Relaxed structures: Ta3W12Mo

In Ta3W12Mo, one W atom in 36 (site 5 of 6) was replaced by Zr or Bi. All runs used one cell of 48 atoms, in which the atoms and the lattice relaxed.

Ta3W12Mo (C2/m), relaxed in r2SCAN:
{"group": "C2/m", "cell": {"a": 7.806, "b": 4.508, "c": 14.952, "beta": 99.97}, "sites": [["Mo", "2a", 0, 0, 0], ["Ta", "2d", 0, 0.5, 0.5], ["Ta", "4i", 0.2495, 0.5, 0.2487], ["W", "4i", 0.0615, 0, 0.1845], ["W", "4i", 0.0629, 0.5, 0.6886], ["W", "4i", 0.1248, 0, 0.3745], ["W", "4i", 0.1252, 0.5, 0.8756], ["W", "4i", 0.1868, 0.5, 0.0605], ["W", "4i", 0.1877, 0, 0.5629]]}

Ta3W12Mo (C2/m), relaxed in PBEsol:
{"group": "C2/m", "cell": {"a": 7.766, "b": 4.485, "c": 14.882, "beta": 100.02}, "sites": [["Mo", "2a", 0, 0, 0], ["Ta", "2d", 0, 0.5, 0.5], ["Ta", "4i", 0.2496, 0.5, 0.2488], ["W", "4i", 0.0615, 0, 0.1846], ["W", "4i", 0.0628, 0.5, 0.6887], ["W", "4i", 0.1248, 0, 0.3745], ["W", "4i", 0.1252, 0.5, 0.8757], ["W", "4i", 0.1869, 0.5, 0.0606], ["W", "4i", 0.1877, 0, 0.5629]]}

Ta3W12Mo (C2/m), relaxed in HSE06:
{"group": "C2/m", "cell": {"a": 7.79, "b": 4.5, "c": 14.933, "beta": 99.97}, "sites": [["Mo", "2a", 0, 0, 0], ["Ta", "2d", 0, 0.5, 0.5], ["Ta", "4i", 0.2494, 0.5, 0.2484], ["W", "4i", 0.0613, 0, 0.1839], ["W", "4i", 0.063, 0.5, 0.6888], ["W", "4i", 0.1247, 0, 0.3744], ["W", "4i", 0.1252, 0.5, 0.8757], ["W", "4i", 0.1867, 0.5, 0.0601], ["W", "4i", 0.1877, 0, 0.5631]]}

Zr substituting for W (site 5 of 6) in Ta3W12Mo (C2/m), 1 in 36, relaxed in r2SCAN:
48
Lattice="6.7632 -3.9047 0.0038 0.0023 7.8135 -0.0019 -2.2481 1.2979 14.7883" pbc="T T T"
W 4.51 -2.603 0.887
W 2.256 1.302 0.885
W 0.001 5.209 0.885
W 2.26 -1.299 1.825
W 0.001 2.598 1.824
W 4.505 2.609 1.825
W 0.001 0 2.712
W 4.51 0.001 2.714
W 2.257 3.907 2.711
Ta 0.003 5.208 3.626
Ta 4.51 -2.604 3.658
Ta 2.256 1.303 3.656
W 2.261 -1.3 4.594
W 0.003 2.597 4.592
W 4.507 2.608 4.595
W 0.001 0.042 5.512
W 4.474 -0.021 5.514
W 2.295 3.885 5.512
W 4.511 -2.605 6.466
W 2.258 1.302 6.464
Zr 0.003 5.208 6.462
Ta 2.287 -1.286 7.417
Ta 0.004 2.569 7.415
Ta 4.484 2.621 7.418
W 0.004 0.003 8.339
W 4.509 -0.003 8.341
W 2.264 3.903 8.338
W 4.513 -2.606 9.277
W 2.26 1.301 9.275
W 0.006 5.206 9.309
W 2.261 -1.303 10.2
W 0.006 2.599 10.198
W 4.513 2.604 10.201
Ta 0.006 0.002 11.128
Ta 4.511 -0.005 11.13
Ta 2.266 3.902 11.129
W 4.515 -2.606 12.075
W 2.261 1.299 12.073
W 0.008 5.205 12.067
W 2.26 -1.305 12.956
W 0.006 2.601 12.954
W 4.516 2.603 12.955
W 4.517 0 13.898
W 2.262 3.904 13.897
W 0.007 7.808 13.895
Mo -2.248 1.297 14.784
Mo 2.262 1.299 14.786
Mo 0.007 5.206 14.785

Zr substituting for W (site 5 of 6) in Ta3W12Mo (C2/m), 1 in 36, relaxed in PBEsol:
48
Lattice="6.732 -3.8867 -0.0005 0.0018 7.7766 0.0002 -2.2448 1.296 14.6975" pbc="T T T"
W 4.489 -2.591 0.882
W 2.245 1.296 0.882
W 0.001 5.185 0.885
W 2.249 -1.292 1.814
W 0 2.586 1.814
W 4.484 2.596 1.813
W 0 0 2.7
W 4.488 0.001 2.699
W 2.245 3.889 2.699
Ta 4.488 -2.591 3.637
Ta 2.245 1.297 3.637
Ta 0.001 5.184 3.612
W 2.25 -1.292 4.564
W 0.001 2.585 4.565
W 4.483 2.597 4.565
W -0.001 0.038 5.481
W 4.455 -0.017 5.481
W 2.277 3.87 5.482
W 4.488 -2.591 6.425
W 2.244 1.297 6.425
Zr 0 5.185 6.425
Ta 2.269 -1.28 7.366
Ta 0 2.563 7.367
Ta 4.464 2.608 7.367
W 0 0.007 8.285
W 4.482 -0.002 8.285
W 2.251 3.886 8.284
W 4.488 -2.591 9.213
W 2.244 1.297 9.213
W 0.001 5.185 9.246
W 2.245 -1.294 10.133
W 0 2.591 10.133
W 4.487 2.594 10.134
Ta 0 0.006 11.055
Ta 4.484 -0.002 11.054
Ta 2.249 3.887 11.055
W 4.488 -2.591 11.993
W 2.244 1.296 11.993
W 0.001 5.185 11.989
W 2.243 -1.295 12.874
W 0 2.593 12.874
W 4.488 2.594 12.873
W 4.489 0.003 13.808
W 2.245 3.889 13.808
W 0 7.775 13.808
Mo -2.245 1.295 14.694
Mo 2.245 1.297 14.694
Mo 0 5.185 14.694

Zr substituting for W (site 5 of 6) in Ta3W12Mo (C2/m), 1 in 36, relaxed in HSE06:
48
Lattice="6.7506 -3.8975 0.0046 0.0023 7.799 -0.0023 -2.2426 1.2948 14.7657" pbc="T T T"
W 4.502 -2.599 0.881
W 2.252 1.299 0.879
W 0.001 5.2 0.879
W 2.256 -1.297 1.822
W 0.002 2.593 1.819
W 4.497 2.604 1.821
W 0.001 0 2.7
W 4.501 0 2.702
W 2.254 3.899 2.7
Ta 4.501 -2.599 3.649
Ta 2.252 1.3 3.646
Ta 0.003 5.199 3.616
W 2.256 -1.298 4.587
W 0.003 2.594 4.585
W 4.499 2.602 4.587
W 0.002 0.043 5.502
W 4.465 -0.022 5.504
W 2.293 3.877 5.501
Zr 0.004 5.198 6.45
W 4.503 -2.601 6.456
W 2.254 1.299 6.453
Ta 2.284 -1.284 7.406
Ta 0.004 2.563 7.404
Ta 4.475 2.616 7.407
W 0.005 0 8.326
W 4.503 -0.003 8.328
W 2.258 3.897 8.326
W 4.506 -2.602 9.265
W 2.256 1.298 9.263
W 0.007 5.196 9.297
W 2.258 -1.301 10.187
W 0.007 2.594 10.185
W 4.506 2.599 10.187
Ta 0.007 0.002 11.115
Ta 4.503 -0.006 11.117
Ta 2.263 3.894 11.115
W 4.507 -2.602 12.065
W 2.257 1.297 12.063
W 0.009 5.195 12.056
W 2.257 -1.303 12.938
W 0.007 2.595 12.935
W 4.509 2.597 12.937
W 4.51 -0.001 13.883
W 2.259 3.896 13.881
W 0.008 7.792 13.878
Mo -2.242 1.294 14.762
Mo 2.259 1.296 14.764
Mo 0.009 5.195 14.763

Bi substituting for W (site 5 of 6) in Ta3W12Mo (C2/m), 1 in 36, relaxed in r2SCAN:
48
Lattice="6.7792 -3.914 0.0019 0.0012 7.8301 -0.001 -2.2566 1.3029 14.7833" pbc="T T T"
Mo 2.261 3.915 -0.001
W 4.521 -2.609 0.886
W 2.261 1.304 0.885
W 0 5.221 0.868
W 2.266 -1.301 1.821
W 0 2.603 1.82
W 4.516 2.613 1.821
W 0.001 0.009 2.714
W 4.512 -0.005 2.714
W 2.271 3.91 2.712
Ta 0.003 5.219 3.574
Ta 4.52 -2.61 3.652
Ta 2.261 1.305 3.651
W 0.002 2.62 4.593
W 4.531 2.605 4.595
W 2.253 6.519 4.593
W 4.455 -0.037 5.505
W 0 0.075 5.504
W 2.326 3.877 5.503
W 4.521 -2.61 6.464
W 2.261 1.304 6.463
Bi 0.002 5.219 6.456
Ta 2.316 -1.275 7.425
Ta 0.002 2.547 7.424
Ta 4.469 2.641 7.425
W 4.542 0.011 8.339
W 2.243 3.926 8.337
W 0.003 7.806 8.337
W 4.52 -2.611 9.275
W 2.262 1.305 9.274
W 0.002 5.219 9.355
W 2.275 -1.298 10.191
W 0.003 2.594 10.19
W 4.508 2.618 10.193
Ta 0.003 0.002 11.128
Ta 4.52 -0.003 11.129
Ta 2.264 3.913 11.128
W 4.522 -2.61 12.067
W 2.262 1.304 12.066
W 0.004 5.218 12.067
W 0.003 2.608 12.949
W 4.522 2.61 12.946
W 2.263 -1.305 12.95
W 4.525 0.001 13.892
W 2.262 3.914 13.891
W 0.004 7.826 13.89
Mo -2.256 1.303 14.778
Mo 2.263 1.303 14.779

Bi substituting for W (site 5 of 6) in Ta3W12Mo (C2/m), 1 in 36, relaxed in PBEsol:
48
Lattice="6.7448 -3.8941 0.0025 0.0001 7.7884 -0.0012 -2.2443 1.2957 14.7184" pbc="T T T"
Mo 2.249 3.894 -0.001
W 4.498 -2.596 0.884
W 2.249 1.297 0.882
W -0.001 5.193 0.865
W 2.254 -1.295 1.812
W 0 2.589 1.811
W 4.493 2.598 1.812
W 0.001 0.009 2.703
W 4.489 -0.006 2.704
W 2.259 3.888 2.701
Ta 4.498 -2.597 3.638
Ta 2.25 1.298 3.636
Ta 0.003 5.191 3.558
W 0.002 2.603 4.569
W 4.505 2.591 4.571
W 2.243 6.485 4.569
W 4.433 -0.037 5.48
W 0 0.074 5.478
W 2.314 3.856 5.478
W 4.498 -2.597 6.437
W 2.25 1.297 6.435
Bi 0.002 5.191 6.428
Ta 2.305 -1.268 7.392
Ta 0.002 2.532 7.391
Ta 4.445 2.626 7.392
W 4.516 0.009 8.306
W 2.234 3.902 8.304
W 0.002 7.768 8.304
W 4.498 -2.598 9.235
W 2.25 1.298 9.234
W 0.002 5.191 9.315
W 2.263 -1.292 10.147
W 0.003 2.58 10.145
W 4.486 2.603 10.148
Ta 0.004 0.001 11.079
Ta 4.497 -0.004 11.08
Ta 2.252 3.892 11.079
W 4.5 -2.598 12.014
W 2.251 1.296 12.013
W 0.004 5.19 12.014
W 2.252 -1.299 12.895
W 0.003 2.593 12.894
W 4.499 2.595 12.891
W 4.503 0 13.83
W 2.251 3.893 13.829
W 0.003 7.783 13.828
Mo -2.244 1.296 14.713
Mo 2.252 1.296 14.715

Bi substituting for W (site 5 of 6) in Ta3W12Mo (C2/m), 1 in 36, relaxed in HSE06:
48
Lattice="6.7685 -3.9078 0.0008 0 7.8156 -0.0004 -2.2549 1.3019 14.7503" pbc="T T T"
Mo 2.256 3.908 0
W 4.513 -2.605 0.88
W 2.256 1.302 0.88
W -0.002 5.212 0.864
W 2.261 -1.299 1.817
W -0.001 2.599 1.817
W 4.508 2.608 1.817
W 0 0.01 2.704
W 4.503 -0.005 2.704
W 2.266 3.902 2.702
Ta 4.512 -2.606 3.643
Ta 2.256 1.303 3.642
Ta 0.002 5.209 3.567
W 0 2.62 4.586
W 4.525 2.598 4.587
W 2.243 6.505 4.586
W 4.447 -0.036 5.494
W -0.001 0.074 5.493
W 2.32 3.871 5.492
W 4.513 -2.605 6.448
W 2.257 1.302 6.447
Bi 0.001 5.21 6.44
Ta 2.31 -1.273 7.406
Ta 0.002 2.544 7.406
Ta 4.461 2.635 7.407
W 4.538 0.013 8.314
W 2.234 3.921 8.313
W 0.002 7.787 8.313
W 4.512 -2.606 9.252
W 2.257 1.303 9.252
W 0.001 5.21 9.331
W 2.271 -1.295 10.167
W 0.001 2.588 10.167
W 4.499 2.613 10.168
Ta 0.002 0.002 11.104
Ta 4.512 -0.003 11.104
Ta 2.259 3.906 11.104
W 4.513 -2.606 12.044
W 2.257 1.302 12.044
W 0.002 5.209 12.044
W 2.258 -1.302 12.92
W 0 2.604 12.92
W 4.513 2.605 12.916
W 4.515 0.001 13.865
W 2.256 3.908 13.865
W 0.001 7.813 13.864
Mo 4.514 -2.606 14.746
Mo 2.257 1.302 14.746
